Relaxed structures: Li4CuCl5

In Li4CuCl5, every Li atom was replaced by Na, K or Ag. Each began in the structure of Li4CuCl5, and the atoms and the lattice relaxed within its symmetry.

Li4CuCl5 (R3m), relaxed in HSE06 (VASP):
{"group": "R3m", "cell": {"a": 3.871, "c": 47.282}, "sites": [["Cl", "3a", 0, 0, 0.1502], ["Cl", "3a", 0, 0, 0.3502], ["Cl", "3a", 0, 0, 0.5497], ["Cl", "3a", 0, 0, 0.7506], ["Cl", "3a", 0, 0, 0.9499], ["Cu", "3a", 0, 0, 0.2], ["Li", "3a", 0, 0, 0.0001], ["Li", "3a", 0, 0, 0.4004], ["Li", "3a", 0, 0, 0.6], ["Li", "3a", 0, 0, 0.8009]]}

Li4CuCl5 (R3m), relaxed in PBEsol (Quantum ESPRESSO):
{"group": "R3m", "cell": {"a": 3.818, "c": 46.668}, "sites": [["Cl", "3a", 0, 0, 0.0507], ["Cl", "3a", 0, 0, 0.2489], ["Cl", "3a", 0, 0, 0.4514], ["Cl", "3a", 0, 0, 0.6498], ["Cl", "3a", 0, 0, 0.8488], ["Cu", "3a", 0, 0, 0.7995], ["Li", "3a", 0, 0, 0.0002], ["Li", "3a", 0, 0, 0.1984], ["Li", "3a", 0, 0, 0.4009], ["Li", "3a", 0, 0, 0.5994]]}

Li4CuCl5 (R3m), relaxed in r2SCAN (VASP):
{"group": "R3m", "cell": {"a": 3.842, "c": 46.881}, "sites": [["Cl", "3a", 0, 0, 0.1506], ["Cl", "3a", 0, 0, 0.3503], ["Cl", "3a", 0, 0, 0.5492], ["Cl", "3a", 0, 0, 0.7508], ["Cl", "3a", 0, 0, 0.9495], ["Cu", "3a", 0, 0, 0.2003], ["Li", "3a", 0, 0, 0.4008], ["Li", "3a", 0, 0, 0.5995], ["Li", "3a", 0, 0, 0.8011], ["Li", "3a", 0, 0, 0.9999]]}

Na4CuCl5 (R3m), unstable to distortion according to a learned potential, relaxed in PBEsol (Quantum ESPRESSO):
{"group": "R3m", "cell": {"a": 4.131, "c": 53.546}, "sites": [["Cl", "3a", 0, 0, 0.0524], ["Cl", "3a", 0, 0, 0.245], ["Cl", "3a", 0, 0, 0.4563], ["Cl", "3a", 0, 0, 0.6487], ["Cl", "3a", 0, 0, 0.8422], ["Cu", "3a", 0, 0, 0.7996], ["Na", "3a", 0, 0, 0.0028], ["Na", "3a", 0, 0, 0.1954], ["Na", "3a", 0, 0, 0.4065], ["Na", "3a", 0, 0, 0.5991]]}

Na4CuCl5 (R3m), unstable to distortion according to a learned potential, relaxed in r2SCAN (VASP):
{"group": "R3m", "cell": {"a": 4.164, "c": 53.09}, "sites": [["Cl", "3a", 0, 0, 0.1567], ["Cl", "3a", 0, 0, 0.3512], ["Cl", "3a", 0, 0, 0.5441], ["Cl", "3a", 0, 0, 0.7545], ["Cl", "3a", 0, 0, 0.9476], ["Cu", "3a", 0, 0, 0.2003], ["Na", "3a", 0, 0, 0.4012], ["Na", "3a", 0, 0, 0.5942], ["Na", "3a", 0, 0, 0.8044], ["Na", "3a", 0, 0, 0.9977]]}

K4CuCl5 (R3m), unstable to distortion according to a learned potential, relaxed in PBEsol (Quantum ESPRESSO):
{"group": "R3m", "cell": {"a": 4.471, "c": 60.486}, "sites": [["Cl", "3a", 0, 0, 0.1621], ["Cl", "3a", 0, 0, 0.3522], ["Cl", "3a", 0, 0, 0.5407], ["Cl", "3a", 0, 0, 0.7578], ["Cl", "3a", 0, 0, 0.9466], ["Cu", "3a", 0, 0, 0.1988], ["K", "3a", 0, 0, 0.4012], ["K", "3a", 0, 0, 0.5901], ["K", "3a", 0, 0, 0.8068], ["K", "3a", 0, 0, 0.9956]]}

K4CuCl5 (R3m), unstable to distortion according to a learned potential, relaxed in r2SCAN (VASP):
{"group": "R3m", "cell": {"a": 4.531, "c": 61.152}, "sites": [["Cl", "3a", 0, 0, 0.0533], ["Cl", "3a", 0, 0, 0.2423], ["Cl", "3a", 0, 0, 0.4591], ["Cl", "3a", 0, 0, 0.6478], ["Cl", "3a", 0, 0, 0.838], ["Cu", "3a", 0, 0, 0.8014], ["K", "3a", 0, 0, 0.0043], ["K", "3a", 0, 0, 0.1933], ["K", "3a", 0, 0, 0.4098], ["K", "3a", 0, 0, 0.5988]]}

Ag4CuCl5 (R3m), unstable to distortion according to a learned potential, relaxed in PBEsol (Quantum ESPRESSO):
{"group": "R3m", "cell": {"a": 3.926, "c": 52.798}, "sites": [["Ag", "3a", 0, 0, 0.399], ["Ag", "3a", 0, 0, 0.5933], ["Ag", "3a", 0, 0, 0.8019], ["Ag", "3a", 0, 0, 0.9962], ["Cl", "3a", 0, 0, 0.1579], ["Cl", "3a", 0, 0, 0.3522], ["Cl", "3a", 0, 0, 0.5463], ["Cl", "3a", 0, 0, 0.755], ["Cl", "3a", 0, 0, 0.9493], ["Cu", "3a", 0, 0, 0.201]]}
